Computed properties of Mn3WFe2B4 (Amm2)

Mn3WFe2B4 was derived from Mn2FeB2 (P4/mbm) by replacing 25% of the Mn by W in an ordered pattern.

How was it computed?
PBEsol: plane-wave DFT (VASP), gave the structure
SevenNet-l3i5: machine-learned potential, relaxed for itself
r2SCAN: meta-GGA DFT (GPAW), at the PBEsol geometry

Computing times, on virtual CPUs of a shared Intel Xeon server
Method | k-points | One run
PBEsol (VASP) | 6×6×11 | not given
r2SCAN (GPAW) | 6×6×11 | 5 min on 8 CPUs
TM (VASP) | 6×6×11 | not given
SevenNet-l3i5 | n/a | under 1 s on 1 CPU
PBEsol+DMFT (w2dynamics) | 12×6×6 | not given
One run is the wall time to compute the 10-atom cell from scratch, at fixed geometry with those k-points, plus any analysis of its bands, orbitals and charges, which differs between methods. DMFT's k-points and times are for primitive cells, which can have fewer atoms, and one run covers its bands and all the iterations of its loop.

The formation energy's elemental references include antiferromagnetic fcc Mn. Bulk Mn3WFe2B4 was computed with parallel spins. At its relaxed geometry under PBEsol, one antiparallel start ends about 120 meV per magnetic atom higher, and no other order was tried.

Where are the atoms?
The crystal is orthorhombic (Amm2). Its primitive cell in POSCAR format:
Mn3WFe2B4
1.0
5.4407 0.0293 0
0.0293 5.4407 0
0 0 3.0414
B W Mn Fe
4 1 3 2
Direct
0.3927 0.8927 0.5
0.6225 0.1225 0.5
0.1128 0.3666 0.5
0.8666 0.6128 0.5
0.1748 0.6748 0
0.8247 0.3247 0
0.3319 0.1739 0
0.6739 0.8319 0
0.9974 0.0029 0.5
0.5029 0.4974 0.5

What does the calculation predict?
Property | Method and value
Formation energy (eV/atom) | PBEsol gives −0.439, SevenNet-l3i5 gives −0.382
Spin moment per atom (μB) | PBEsol gives 0.81, r2SCAN gives 1.03
Volume per atom (Å³) | PBEsol gives 9.00, SevenNet-l3i5 gives 9.20
Bulk modulus (GPa) | SevenNet-l3i5 gives 255

It has no band gap in PBEsol, and the states at the Fermi level are mainly Mn d and Fe d. Dynamical mean-field theory (PBEsol+DMFT in w2dynamics; U = 6.6 eV and J = 0.82 eV on Fe d; U = 6 eV and J = 0.76 eV on Mn d) describes the paramagnet at 600 K. Such results depend on U and J. The paramagnet is a bad metal, in which d electrons of Mn scatter too strongly to form quasiparticles, so it has no mass enhancement. It has unscreened d moments of up to 1.5 μB.

What is known of its stability?
At 0 K, SevenNet-l3i5 finds no imaginary vibration in a supercell of 80 atoms. Its PBEsol energy of mixing from Mn2FeB2 and W2FeB2 in the P4/mbm structure is +6 meV/atom.